Relaxed structures: NaBi

In NaBi, every Na atom was replaced by Li, Rb or Ag. Each began in the structure of NaBi, and the atoms and the lattice relaxed within its symmetry.

NaBi (P4/mmm), relaxed in PBEsol (Quantum ESPRESSO):
{"group": "P4/mmm", "cell": {"a": 3.364, "c": 4.897}, "sites": [["Bi", "1a", 0, 0, 0], ["Na", "1d", 0.5, 0.5, 0.5]]}

NaBi (P4/mmm), relaxed in PBE+D3 (VASP):
{"group": "P4/mmm", "cell": {"a": 3.375, "c": 4.86}, "sites": [["Bi", "1a", 0, 0, 0], ["Na", "1d", 0.5, 0.5, 0.5]]}

NaBi (P4/mmm), relaxed in vdW-DF2 (SIESTA):
{"group": "P4/mmm", "cell": {"a": 3.576, "c": 4.923}, "sites": [["Bi", "1a", 0, 0, 0], ["Na", "1d", 0.5, 0.5, 0.5]]}

LiBi (P4/mmm), relaxed in PBEsol (Quantum ESPRESSO):
{"group": "P4/mmm", "cell": {"a": 3.307, "c": 4.232}, "sites": [["Bi", "1a", 0, 0, 0], ["Li", "1d", 0.5, 0.5, 0.5]]}

LiBi (P4/mmm), relaxed in PBE+D3 (VASP):
{"group": "P4/mmm", "cell": {"a": 3.317, "c": 4.182}, "sites": [["Bi", "1a", 0, 0, 0], ["Li", "1d", 0.5, 0.5, 0.5]]}

RbBi (P4/mmm), unstable to distortion according to a learned potential, relaxed in PBEsol (Quantum ESPRESSO):
{"group": "P4/mmm", "cell": {"a": 3.496, "c": 5.77}, "sites": [["Bi", "1a", 0, 0, 0], ["Rb", "1d", 0.5, 0.5, 0.5]]}

RbBi (P4/mmm), unstable to distortion according to a learned potential, relaxed in PBE+D3 (VASP):
{"group": "P4/mmm", "cell": {"a": 3.533, "c": 5.839}, "sites": [["Bi", "1a", 0, 0, 0], ["Rb", "1d", 0.5, 0.5, 0.5]]}

AgBi (P4/mmm), unstable to distortion according to a learned potential, relaxed in PBEsol (Quantum ESPRESSO):
{"group": "P4/mmm", "cell": {"a": 3.339, "c": 4.19}, "sites": [["Ag", "1d", 0.5, 0.5, 0.5], ["Bi", "1a", 0, 0, 0]]}

AgBi (P4/mmm), unstable to distortion according to a learned potential, relaxed in PBE+D3 (VASP):
{"group": "P4/mmm", "cell": {"a": 3.365, "c": 4.228}, "sites": [["Ag", "1d", 0.5, 0.5, 0.5], ["Bi", "1a", 0, 0, 0]]}

AgBi (P4/mmm), unstable to distortion according to a learned potential, relaxed in vdW-DF2 (SIESTA):
{"group": "P4/mmm", "cell": {"a": 3.486, "c": 4.629}, "sites": [["Ag", "1d", 0.5, 0.5, 0.5], ["Bi", "1a", 0, 0, 0]]}
